Relaxed structures: LiZrPdIn

In LiZrPdIn, one In atom in 8 was replaced by Cd, Hg or Pb. All runs used one cell of 32 atoms, in which the atoms and the lattice relaxed.

LiZrPdIn (F-43m), relaxed in r2SCAN+rVV10+SOC:
{"group": "F-43m", "cell": {"a": 6.486}, "sites": [["In", "4c", 0.25, 0.25, 0.25], ["Li", "4a", 0, 0, 0], ["Pd", "4b", 0, 0, 0.5], ["Zr", "4d", 0.25, 0.25, 0.75]]}

Cd substituting for In in LiZrPdIn (F-43m), 1 in 8, relaxed in r2SCAN:
{"group": "F-43m", "cell": {"a": 13.025}, "sites": [["Cd", "4a", 0, 0, 0], ["In", "4b", 0, 0, 0.5], ["In", "24g", 0.0003, 0.25, 0.25], ["Li", "16e", 0.1239, 0.1239, 0.1239], ["Li", "16e", 0.1249, 0.1249, 0.6249], ["Pd", "16e", 0.125, 0.125, 0.375], ["Pd", "16e", 0.1259, 0.1259, 0.8741], ["Zr", "4c", 0.25, 0.25, 0.25], ["Zr", "4d", 0.25, 0.25, 0.75], ["Zr", "24f", 0, 0, 0.2492]]}

Cd substituting for In in LiZrPdIn (F-43m), 1 in 8, relaxed in PBEsol:
{"group": "F-43m", "cell": {"a": 12.922}, "sites": [["Cd", "4a", 0, 0, 0], ["In", "4b", 0, 0, 0.5], ["In", "24g", 0.0003, 0.25, 0.25], ["Li", "16e", 0.1239, 0.1239, 0.1239], ["Li", "16e", 0.1249, 0.1249, 0.6249], ["Pd", "16e", 0.125, 0.125, 0.375], ["Pd", "16e", 0.1259, 0.1259, 0.8741], ["Zr", "4c", 0.25, 0.25, 0.25], ["Zr", "4d", 0.25, 0.25, 0.75], ["Zr", "24f", 0, 0, 0.2492]]}

Cd substituting for In in LiZrPdIn (F-43m), 1 in 8, relaxed in r2SCAN+rVV10+SOC:
{"group": "F-43m", "cell": {"a": 12.975}, "sites": [["Cd", "4a", 0, 0, 0], ["In", "4b", 0, 0, 0.5], ["In", "24g", 0.0003, 0.25, 0.25], ["Li", "16e", 0.1239, 0.1239, 0.1239], ["Li", "16e", 0.1249, 0.1249, 0.6249], ["Pd", "16e", 0.125, 0.125, 0.375], ["Pd", "16e", 0.1259, 0.1259, 0.8741], ["Zr", "4c", 0.25, 0.25, 0.25], ["Zr", "4d", 0.25, 0.25, 0.75], ["Zr", "24f", 0, 0, 0.2492]]}

Hg substituting for In in LiZrPdIn (F-43m), 1 in 8, relaxed in r2SCAN:
{"group": "F-43m", "cell": {"a": 13.021}, "sites": [["Hg", "4a", 0, 0, 0], ["In", "4b", 0, 0, 0.5], ["In", "24g", 0.0007, 0.25, 0.25], ["Li", "16e", 0.1231, 0.1231, 0.1231], ["Li", "16e", 0.1249, 0.1249, 0.6249], ["Pd", "16e", 0.1249, 0.1249, 0.3751], ["Pd", "16e", 0.1271, 0.1271, 0.8729], ["Zr", "4c", 0.25, 0.25, 0.25], ["Zr", "4d", 0.25, 0.25, 0.75], ["Zr", "24f", 0, 0, 0.2486]]}

Hg substituting for In in LiZrPdIn (F-43m), 1 in 8, relaxed in PBEsol:
{"group": "F-43m", "cell": {"a": 12.919}, "sites": [["Hg", "4a", 0, 0, 0], ["In", "4b", 0, 0, 0.5], ["In", "24g", 0.0007, 0.25, 0.25], ["Li", "16e", 0.1233, 0.1233, 0.1233], ["Li", "16e", 0.1249, 0.1249, 0.6249], ["Pd", "16e", 0.1249, 0.1249, 0.3751], ["Pd", "16e", 0.1269, 0.1269, 0.8731], ["Zr", "4c", 0.25, 0.25, 0.25], ["Zr", "4d", 0.25, 0.25, 0.75], ["Zr", "24f", 0, 0, 0.2487]]}

Hg substituting for In in LiZrPdIn (F-43m), 1 in 8, relaxed in r2SCAN+rVV10+SOC:
{"group": "F-43m", "cell": {"a": 12.969}, "sites": [["Hg", "4a", 0, 0, 0], ["In", "4b", 0, 0, 0.5], ["In", "24g", 0.0007, 0.25, 0.25], ["Li", "16e", 0.123, 0.123, 0.123], ["Li", "16e", 0.1249, 0.1249, 0.6249], ["Pd", "16e", 0.1249, 0.1249, 0.3751], ["Pd", "16e", 0.127, 0.127, 0.873], ["Zr", "4c", 0.25, 0.25, 0.25], ["Zr", "4d", 0.25, 0.25, 0.75], ["Zr", "24f", 0, 0, 0.2484]]}

Pb substituting for In in LiZrPdIn (F-43m), 1 in 8, relaxed in r2SCAN:
{"group": "F-43m", "cell": {"a": 13.052}, "sites": [["In", "4b", 0, 0, 0.5], ["In", "24g", 0.0005, 0.25, 0.25], ["Li", "16e", 0.1254, 0.1254, 0.6254], ["Li", "16e", 0.1263, 0.1263, 0.1263], ["Pb", "4a", 0, 0, 0], ["Pd", "16e", 0.1248, 0.1248, 0.3752], ["Pd", "16e", 0.1266, 0.1266, 0.8734], ["Zr", "4c", 0.25, 0.25, 0.25], ["Zr", "4d", 0.25, 0.25, 0.75], ["Zr", "24f", 0, 0, 0.2514]]}

Pb substituting for In in LiZrPdIn (F-43m), 1 in 8, relaxed in PBEsol:
{"group": "F-43m", "cell": {"a": 12.95}, "sites": [["In", "4b", 0, 0, 0.5], ["In", "24g", 0.0004, 0.25, 0.25], ["Li", "16e", 0.1253, 0.1253, 0.6253], ["Li", "16e", 0.1264, 0.1264, 0.1264], ["Pb", "4a", 0, 0, 0], ["Pd", "16e", 0.1249, 0.1249, 0.3751], ["Pd", "16e", 0.1265, 0.1265, 0.8735], ["Zr", "4c", 0.25, 0.25, 0.25], ["Zr", "4d", 0.25, 0.25, 0.75], ["Zr", "24f", 0, 0, 0.2513]]}

Pb substituting for In in LiZrPdIn (F-43m), 1 in 8, relaxed in r2SCAN+rVV10+SOC:
{"group": "F-43m", "cell": {"a": 13.0}, "sites": [["In", "4b", 0, 0, 0.5], ["In", "24g", 0.0005, 0.25, 0.25], ["Li", "16e", 0.1253, 0.1253, 0.6253], ["Li", "16e", 0.1262, 0.1262, 0.1262], ["Pb", "4a", 0, 0, 0], ["Pd", "16e", 0.1248, 0.1248, 0.3752], ["Pd", "16e", 0.1265, 0.1265, 0.8735], ["Zr", "4c", 0.25, 0.25, 0.25], ["Zr", "4d", 0.25, 0.25, 0.75], ["Zr", "24f", 0, 0, 0.2513]]}
